Relaxed structures: SiC

The crystal structure of SiC was changed from C2 to wurtzite, P63mc or zinc blende. The composition was held, and the atoms and the lattice relaxed within each structure's symmetry.

SiC (C2), unstable to distortion according to a learned potential, relaxed in r2SCAN (VASP):
{"group": "C2", "cell": {"a": 10.44, "b": 4.419, "c": 5.758, "beta": 104.97}, "sites": [["C", "4c", 0.1825, 0.4682, 0.8096], ["C", "4c", 0.1956, 0.5209, 0.3717], ["C", "4c", 0.199, 0.2821, 0.5853], ["Si", "2a", 0, 0.007, 0], ["Si", "2b", 0, 0.1221, 0.5], ["Si", "4c", 0.0005, 0.6411, 0.2918], ["Si", "4c", 0.1923, 0.2732, 0.1043]]}

SiC (C2), unstable to distortion according to a learned potential, relaxed in PBEsol (GPAW):
{"group": "C2", "cell": {"a": 10.46, "b": 4.413, "c": 5.724, "beta": 104.68}, "sites": [["C", "4c", 0.1831, 0.4658, 0.8067], ["C", "4c", 0.1975, 0.5231, 0.3745], ["C", "4c", 0.2009, 0.2858, 0.5846], ["Si", "2a", 0, 0.0121, 0], ["Si", "2b", 0, 0.1209, 0.5], ["Si", "4c", 0.0009, 0.6336, 0.2891], ["Si", "4c", 0.1937, 0.2752, 0.105]]}
